Relaxed structures: La3AlO6

In La3AlO6, a fraction x of the La atoms was replaced by Y. Every composition used one cell of 20 atoms with 6 of these sites, and the atoms and the lattice relaxed.

La3AlO6 (Cmc21), relaxed in r2SCAN (VASP):
{"group": "Cmc2_1", "cell": {"a": 9.357, "b": 11.768, "c": 5.633}, "sites": [["Al", "4a", 0, 0.193, 0.4919], ["La", "4a", 0, 0.3938, 0.0678], ["La", "8b", 0.193, 0.1076, 0.0322], ["O", "4a", 0, 0.0511, 0.3809], ["O", "4a", 0, 0.2126, 0.8041], ["O", "8b", 0.1472, 0.2581, 0.342], ["O", "8b", 0.159, 0.4893, 0.7965]]}

La2YAlO6 (P21), relaxed in PBEsol (VASP):
{"group": "P2_1", "cell": {"a": 7.191, "b": 5.471, "c": 7.676, "beta": 103.99}, "sites": [["Al", "2a", 0.1806, 0.4914, 0.7977], ["La", "2a", 0.2865, 0.0311, 0.085], ["La", "2a", 0.388, 0.0713, 0.6034], ["O", "2a", 0.0295, 0.3339, 0.915], ["O", "2a", 0.0986, 0.3515, 0.5814], ["O", "2a", 0.1869, 0.8157, 0.7864], ["O", "2a", 0.3315, 0.7987, 0.3621], ["O", "2a", 0.3344, 0.3042, 0.3247], ["O", "2a", 0.4048, 0.3427, 0.8838], ["Y", "2a", 0.0892, 0.5456, 0.3227]]}

LaY2AlO6 (Cmc21), relaxed in PBEsol (VASP):
{"group": "Cmc2_1", "cell": {"a": 8.811, "b": 11.366, "c": 5.425}, "sites": [["Al", "4a", 0, 0.1874, 0.4958], ["La", "4a", 0, 0.3883, 0.0649], ["O", "4a", 0, 0.0454, 0.3529], ["O", "4a", 0, 0.2007, 0.8219], ["O", "8b", 0.1586, 0.2556, 0.3484], ["O", "8b", 0.1674, 0.4918, 0.7945], ["Y", "8b", 0.1919, 0.1044, 0.0324]]}

LaY5Al2O12 (Cm), relaxed in PBEsol (VASP):
{"group": "Cm", "cell": {"a": 11.172, "b": 8.79, "c": 5.383, "beta": 90.36}, "sites": [["Al", "2a", 0.1925, 0, 0.5045], ["Al", "2a", 0.3118, 0.5, 0.0043], ["La", "2a", 0.1072, 0.5, 0.4313], ["O", "2a", 0.0461, 0, 0.6381], ["O", "2a", 0.2125, 0, 0.1761], ["O", "2a", 0.2973, 0.5, 0.6775], ["O", "2a", 0.4584, 0.5, 0.14], ["O", "4b", 0.0071, 0.3363, 0.708], ["O", "4b", 0.2425, 0.3428, 0.1565], ["O", "4b", 0.2591, 0.1558, 0.6664], ["O", "4b", 0.4836, 0.1639, 0.1962], ["Y", "2a", 0.3924, 0, 0.9284], ["Y", "4b", 0.1046, 0.1911, 0.9686], ["Y", "4b", 0.3941, 0.3065, 0.4682]]}

Y3AlO6 (Cmc21), relaxed in r2SCAN (VASP):
{"group": "Cmc2_1", "cell": {"a": 8.82, "b": 11.051, "c": 5.355}, "sites": [["Al", "4a", 0, 0.1944, 0.4943], ["O", "4a", 0, 0.0452, 0.3691], ["O", "4a", 0, 0.2136, 0.8216], ["O", "8b", 0.153, 0.262, 0.3302], ["O", "8b", 0.1605, 0.4842, 0.8018], ["Y", "4a", 0, 0.3968, 0.0754], ["Y", "8b", 0.1927, 0.106, 0.0308]]}
